Relaxed structures: Cu2ZnAlTe4

In Cu2ZnAlTe4, one Te atom in 16 was replaced by S or Cl. All runs used one cell of 32 atoms, in which the atoms and the lattice relaxed.

Cu2ZnAlTe4 (I-42m), relaxed in r2SCAN+D3(BJ)-ATM:
{"group": "I-42m", "cell": {"a": 5.921, "c": 12.175}, "sites": [["Al", "2b", 0, 0, 0.5], ["Cu", "4d", 0, 0.5, 0.25], ["Te", "8i", 0.2499, 0.2499, 0.6301], ["Zn", "2a", 0, 0, 0]]}

Cu2ZnAlTe4 (I-42m), relaxed in HSEsol:
{"group": "I-42m", "cell": {"a": 5.873, "c": 12.237}, "sites": [["Al", "2b", 0, 0, 0.5], ["Cu", "4d", 0, 0.5, 0.25], ["Te", "8i", 0.2497, 0.2497, 0.6296], ["Zn", "2a", 0, 0, 0]]}

Cu2ZnAlTe4 (I-42m), relaxed in HSE06:
{"group": "I-42m", "cell": {"a": 5.941, "c": 12.396}, "sites": [["Al", "2b", 0, 0, 0.5], ["Cu", "4d", 0, 0.5, 0.25], ["Te", "8i", 0.2485, 0.2485, 0.6286], ["Zn", "2a", 0, 0, 0]]}

S substituting for Te in Cu2ZnAlTe4 (I-42m), 1 in 16, relaxed in r2SCAN:
32
Lattice="5.8723 -5.8723 0.0081 -5.9316 -5.9316 0 -5.91 -0.0215 -12.147" pbc="T T T"
Zn -5.964 -5.899 -12.061
Al -8.848 -3.015 -12.089
Te -4.478 -10.395 -10.528
Te -7.486 -7.394 -10.514
Te -1.468 -7.385 -10.528
Te -4.469 -4.378 -10.514
Cu -5.955 -8.877 -9.108
Cu -2.986 -5.908 -9.108
Cu -9.045 -6.073 -8.92
Cu -5.79 -2.818 -8.92
Te -4.465 -7.398 -7.651
Te -7.4 -4.463 -7.702
Te -1.497 -4.435 -7.651
S -4.473 -1.459 -7.589
Al 0.086 -6.018 -6.223
Zn -3.093 -2.838 -6.219
Zn -2.976 -8.888 -6.075
Al -5.956 -5.907 -6.082
Te -1.456 -7.378 -4.554
Te 1.447 -4.475 -4.554
Te -4.442 -4.403 -4.549
Te -1.529 -1.489 -4.549
Cu -2.956 -5.898 -3.095
Cu -0.033 -2.976 -3.095
Cu -0.027 -8.833 -3.011
Cu 2.901 -5.905 -3.011
Te -1.527 -10.336 -1.586
Te -4.456 -7.408 -1.649
Te -1.49 -4.442 -1.582
Te 1.437 -7.369 -1.501
Al -3.004 -8.859 0.002
Zn -5.915 -5.948 -0.018

S substituting for Te in Cu2ZnAlTe4 (I-42m), 1 in 16, relaxed in PBEsol:
32
Lattice="5.8235 -5.8235 0.0066 -5.8831 -5.8831 0 -5.8599 -0.0232 -12.0467" pbc="T T T"
Zn -5.92 -5.846 -11.959
Al -8.773 -2.993 -11.986
Te -4.446 -10.322 -10.426
Te -7.421 -7.324 -10.411
Te -1.444 -7.32 -10.426
Te -4.442 -4.345 -10.411
Cu -5.906 -8.805 -9.035
Cu -2.962 -5.86 -9.035
Cu -8.972 -6.027 -8.836
Cu -5.739 -2.795 -8.836
Te -7.346 -4.421 -7.659
Te -4.422 -7.344 -7.602
Te -1.492 -4.391 -7.602
S -4.424 -1.459 -7.552
Al 0.087 -5.97 -6.178
Zn -3.07 -2.813 -6.173
Zn -2.95 -8.816 -6.024
Al -5.908 -5.858 -6.03
Te -1.446 -7.325 -4.503
Te -4.395 -4.359 -4.498
Te 1.442 -4.437 -4.503
Te -1.524 -1.488 -4.498
Cu -2.93 -5.853 -3.074
Cu -0.03 -2.953 -3.074
Cu -0.023 -8.762 -2.983
Cu 2.879 -5.86 -2.983
Te -4.426 -7.34 -1.657
Te -1.508 -10.258 -1.589
Te -1.473 -4.41 -1.589
Te 1.415 -7.298 -1.498
Al -2.982 -8.784 0.001
Zn -5.865 -5.901 -0.019

S substituting for Te in Cu2ZnAlTe4 (I-42m), 1 in 16, relaxed in r2SCAN+D3(BJ)-ATM:
32
Lattice="5.8427 -5.8427 0.0071 -5.9025 -5.9025 0 -5.8797 -0.0228 -12.0946" pbc="T T T"
Zn -5.935 -5.869 -12.008
Al -8.803 -3.002 -12.035
Te -4.457 -10.347 -10.482
Te -7.449 -7.357 -10.467
Te -1.458 -7.348 -10.482
Te -4.448 -4.356 -10.467
Cu -5.926 -8.835 -9.069
Cu -2.97 -5.879 -9.069
Cu -9 -6.045 -8.88
Cu -5.76 -2.805 -8.88
Te -7.364 -4.441 -7.672
Te -4.443 -7.362 -7.619
Te -1.491 -4.412 -7.618
S -4.449 -1.454 -7.559
Al 0.086 -5.988 -6.198
Zn -3.078 -2.824 -6.194
Al -5.927 -5.878 -6.055
Zn -2.961 -8.844 -6.048
Te -1.448 -7.343 -4.534
Te 1.441 -4.454 -4.534
Te -4.418 -4.381 -4.529
Te -1.522 -1.485 -4.529
Cu -2.94 -5.871 -3.083
Cu -0.032 -2.963 -3.083
Cu -0.025 -8.79 -2.998
Cu 2.887 -5.878 -2.998
Te -1.52 -10.285 -1.581
Te -4.435 -7.37 -1.646
Te -1.482 -4.42 -1.577
Te 1.427 -7.33 -1.494
Al -2.991 -8.814 0
Zn -5.886 -5.919 -0.019

S substituting for Te in Cu2ZnAlTe4 (I-42m), 1 in 16, relaxed in HSE06:
32
Lattice="5.8382 -5.8382 0.0082 -5.9497 -5.9497 0 -5.902 -0.0477 -12.3128" pbc="T T T"
Al -8.849 -3.05 -12.256
Al -2.994 -2.956 -12.307
Zn -5.983 -5.917 -12.225
Te -4.508 -10.393 -10.694
Te -7.517 -7.419 -10.679
Te -1.507 -7.391 -10.694
Te -4.48 -4.382 -10.679
Cu -5.986 -8.89 -9.225
Cu -3.009 -5.913 -9.225
Cu -9.061 -6.103 -9.027
Cu -5.796 -2.838 -9.027
Te -7.401 -4.498 -7.805
Te -4.499 -7.4 -7.745
Te -1.508 -4.442 -7.746
S -4.481 -1.469 -7.668
Al 0.056 -6.006 -6.305
Zn -3.101 -2.849 -6.302
Zn -3.008 -8.891 -6.162
Al -5.977 -5.922 -6.168
Te -1.477 -7.372 -4.637
Te 1.423 -4.472 -4.637
Te -4.463 -4.427 -4.63
Te -1.523 -1.487 -4.63
Cu -2.976 -5.908 -3.13
Cu -0.042 -2.974 -3.13
Cu -0.064 -8.823 -3.045
Cu 2.874 -5.886 -3.045
Te -4.478 -7.422 -1.656
Te -1.579 -10.32 -1.595
Te -1.514 -4.436 -1.595
Te 1.408 -7.357 -1.512
Zn -5.936 -5.963 -0.014

Cl substituting for Te in Cu2ZnAlTe4 (I-42m), 1 in 16, relaxed in r2SCAN:
32
Lattice="5.9555 -5.9555 -0.0065 -5.9657 -5.9657 0 -5.954 -0.0116 -12.282" pbc="T T T"
Te -4.505 -10.421 -10.728
Te -7.435 -7.5 -10.709
Te -1.511 -7.426 -10.728
Te -4.431 -4.496 -10.709
Cu -8.659 -5.692 -9.486
Cu -6.24 -3.273 -9.486
Cu -5.951 -8.949 -9.202
Cu -2.982 -5.981 -9.202
Te -4.469 -7.463 -7.751
Te -1.45 -4.516 -7.752
Te -7.46 -4.471 -7.654
Cl -4.609 -1.357 -7.337
Al -5.939 -5.992 -6.153
Zn -3.015 -8.916 -6.106
Al 0.04 -6.005 -6.137
Zn -2.787 -3.179 -5.961
Te -1.496 -7.432 -4.547
Te -4.509 -4.487 -4.528
Te 1.467 -4.47 -4.547
Te -1.479 -1.457 -4.528
Cu -0.024 -8.923 -3.072
Cu -2.978 -5.95 -3.066
Cu 2.958 -5.942 -3.072
Cu -0.016 -2.988 -3.066
Te -1.512 -10.419 -1.614
Te -4.48 -7.451 -1.617
Te 1.481 -7.447 -1.616
Te -1.496 -4.47 -1.582
Al -2.998 -8.934 -0.025
Al 2.961 -8.927 -0.022
Zn -5.968 -5.963 -0.038
Zn 0.004 -5.97 -0.006

Cl substituting for Te in Cu2ZnAlTe4 (I-42m), 1 in 16, relaxed in PBEsol:
32
Lattice="5.894 -5.894 -0.0086 -5.9236 -5.9236 0 -5.9 -0.0236 -12.1893" pbc="T T T"
Te -4.492 -10.347 -10.637
Te -7.367 -7.451 -10.621
Te -1.5 -7.355 -10.637
Te -4.397 -4.48 -10.621
Cu -8.579 -5.652 -9.418
Cu -6.196 -3.268 -9.418
Cu -5.916 -8.892 -9.125
Cu -2.955 -5.931 -9.125
Te -4.434 -7.413 -7.716
Te -1.46 -4.463 -7.698
Te -7.408 -4.44 -7.597
Cl -4.528 -1.395 -7.265
Zn -3.009 -8.838 -6.059
Al -5.891 -5.957 -6.096
Al 0.028 -5.952 -6.08
Zn -2.854 -3.07 -5.981
Te -1.501 -7.382 -4.495
Te -4.462 -4.446 -4.483
Te 1.458 -4.422 -4.495
Te -1.477 -1.461 -4.483
Cu -0.032 -8.854 -3.049
Cu -2.958 -5.899 -3.043
Cu 2.93 -5.892 -3.049
Cu -0.025 -2.965 -3.043
Te -1.506 -10.341 -1.622
Te -4.459 -7.388 -1.631
Te 1.453 -7.377 -1.624
Te -1.48 -4.444 -1.584
Al -2.986 -8.862 -0.031
Al 2.925 -8.848 -0.017
Zn -5.922 -5.925 -0.04
Zn 0 -5.923 -0.006

Cl substituting for Te in Cu2ZnAlTe4 (I-42m), 1 in 16, relaxed in r2SCAN+D3(BJ)-ATM:
32
Lattice="5.9247 -5.9247 -0.0043 -5.9353 -5.9353 0 -5.9257 -0.0096 -12.2055" pbc="T T T"
Zn -5.927 -5.944 -12.194
Te -4.488 -10.375 -10.654
Te -1.495 -7.383 -10.654
Te -7.41 -7.458 -10.631
Te -4.412 -4.461 -10.631
Cu -8.665 -5.703 -9.379
Cu -6.168 -3.206 -9.379
Cu -5.922 -8.9 -9.146
Cu -2.97 -5.949 -9.146
Te -4.447 -7.424 -7.701
Te -1.445 -4.491 -7.71
Te -7.424 -4.446 -7.61
Cl -4.572 -1.363 -7.342
Zn -3 -8.871 -6.066
Al -5.913 -5.958 -6.111
Al 0.046 -5.981 -6.118
Zn -2.794 -3.141 -5.952
Te -1.479 -7.394 -4.525
Te -4.483 -4.455 -4.502
Te 1.459 -4.456 -4.525
Te -1.48 -1.452 -4.502
Cu -2.958 -5.916 -3.056
Cu -0.019 -2.978 -3.056
Cu -0.019 -8.873 -3.047
Cu 2.938 -5.916 -3.047
Te -1.505 -10.366 -1.608
Te -4.457 -7.414 -1.62
Te 1.472 -7.407 -1.589
Te -1.485 -4.45 -1.57
Al -2.984 -8.887 -0.027
Al 2.951 -8.886 -0.008
Zn -5.937 -5.934 -0.046

Cl substituting for Te in Cu2ZnAlTe4 (I-42m), 1 in 16, relaxed in HSEsol:
32
Lattice="5.8598 -5.8598 -0.0111 -5.9007 -5.9007 0 -5.869 -0.0317 -12.304" pbc="T T T"
Te -4.47 -10.296 -10.761
Te -1.506 -7.331 -10.761
Te -7.345 -7.432 -10.744
Te -4.369 -4.456 -10.744
Cu -8.555 -5.653 -9.485
Cu -6.148 -3.246 -9.485
Cu -5.892 -8.856 -9.212
Cu -2.945 -5.909 -9.212
Te -4.429 -7.372 -7.767
Te -1.443 -4.458 -7.751
Te -7.37 -4.431 -7.665
Cl -4.511 -1.39 -7.307
Al -5.873 -5.929 -6.161
Zn -2.999 -8.802 -6.125
Al 0.023 -5.923 -6.136
Zn -2.826 -3.075 -6.033
Te -1.494 -7.342 -4.563
Te -4.454 -4.437 -4.553
Te 1.441 -4.407 -4.563
Te -1.464 -1.447 -4.553
Cu -0.039 -8.812 -3.08
Cu -2.95 -5.875 -3.074
Cu 2.911 -5.861 -3.08
Cu -0.026 -2.951 -3.074
Te -1.517 -10.284 -1.621
Te -4.441 -7.361 -1.624
Te 1.444 -7.345 -1.622
Te -1.485 -4.416 -1.581
Al -2.98 -8.822 -0.032
Al 2.9 -8.8 -0.022
Zn -5.902 -5.899 -0.036
Zn -0.007 -5.894 -0.006

Cl substituting for Te in Cu2ZnAlTe4 (I-42m), 1 in 16, relaxed in HSE06:
32
Lattice="5.9372 -5.9372 -0.013 -5.9664 -5.9664 0 -5.9386 -0.0278 -12.4899" pbc="T T T"
Te -4.502 -10.403 -10.94
Te -7.426 -7.52 -10.925
Te -1.53 -7.43 -10.94
Te -4.412 -4.507 -10.925
Cu -8.624 -5.692 -9.659
Cu -6.241 -3.308 -9.659
Cu -5.952 -8.954 -9.355
Cu -2.979 -5.981 -9.355
Te -4.481 -7.452 -7.872
Te -1.444 -4.523 -7.86
Te -7.447 -4.485 -7.778
Cl -4.604 -1.362 -7.39
Al -5.938 -5.995 -6.267
Zn -3.023 -8.91 -6.223
Al 0.022 -5.988 -6.221
Zn -2.786 -3.181 -6.061
Te -1.506 -7.42 -4.641
Te -4.519 -4.502 -4.627
Te 1.454 -4.46 -4.641
Te -1.465 -1.448 -4.627
Cu -0.039 -8.917 -3.132
Cu -2.985 -5.948 -3.113
Cu 2.951 -5.927 -3.132
Cu -0.019 -2.981 -3.113
Te -1.533 -10.4 -1.629
Te -4.482 -7.451 -1.622
Te 1.477 -7.443 -1.647
Te -1.508 -4.459 -1.595
Al -3.006 -8.927 -0.031
Al 2.939 -8.906 -0.034
Zn -5.97 -5.963 -0.03
Zn 0.003 -5.969 -0.022
